Computed properties of Sc8BiSbTe6 (Immm)

Sc8BiSbTe6 was derived from Sc4SbTe3 (I4/mmm) by rearranging the Sb and Te atoms into a pattern of space group Cmmm, then replacing 50% of the Sb by Bi in an ordered pattern.

Method
Structure relaxed by r2SCAN in the program VASP. Relaxed separately: PBEsol (VASP) and the machine-learned potential SevenNet-l3i5.

Computing times, on virtual CPUs of a shared AMD EPYC server
Method | k-points | One run
r2SCAN (VASP) | 5×5×5 | 6.3 min on 16 CPUs
PBEsol (VASP) | 5×5×5 | 2.9 min on 12 CPUs
SevenNet-l3i5 | n/a | under 1 s on 1 CPU
One run is the wall time to compute the 16-atom cell from scratch, at fixed geometry with those k-points, plus any analysis of its bands, orbitals and charges, which differs between methods.

The density of states is a broadened average over interpolated bands, and can be 20% or more from the value at the Fermi level itself.

Structure
The crystal is orthorhombic (Immm). Its primitive cell in extended XYZ format, in Å:
16
Lattice="-5.9128 -5.9128 0 -5.9114 -0.0014 5.9132 -5.9114 -0.0014 -5.9132" pbc="T T T"
Sc -2.953 -0.073 0
Sc -5.84 -2.959 0
Sc -11.895 -2.956 0
Sc -14.782 -5.843 0
Sc -8.868 -2.958 -3.037
Sc -5.911 -0.001 -2.958
Sc -8.868 -2.958 3.037
Sc -5.911 -0.001 2.958
Bi 0 0 0
Sb -2.956 -2.956 0
Te -8.868 -2.958 0
Te -5.911 -0.001 0
Te -2.956 -0.001 2.957
Te -5.912 -2.957 2.957
Te -2.956 -0.001 -2.957
Te -5.912 -2.957 -2.957

Properties
Property | r2SCAN | PBEsol | SevenNet-l3i5
Formation energy (eV/atom) | −1.224 | −1.096 | −1.094
Volume per atom (Å³) | 25.83 | 24.73 | 25.65
Bulk modulus (GPa) | n/a | n/a | 64
Density of states within 0.4 eV of E_F (states/eV per atom) | 0.67 | 0.64 | n/a

It has no band gap in r2SCAN, and the states at the Fermi level are mainly Sc d. PBEsol in the program GPAW has no result, as it didn't converge within the allowed steps.

Stability
At 0 K, SevenNet-l3i5 finds it unstable, with imaginary vibration at the zone centre (down to 71i cm⁻¹).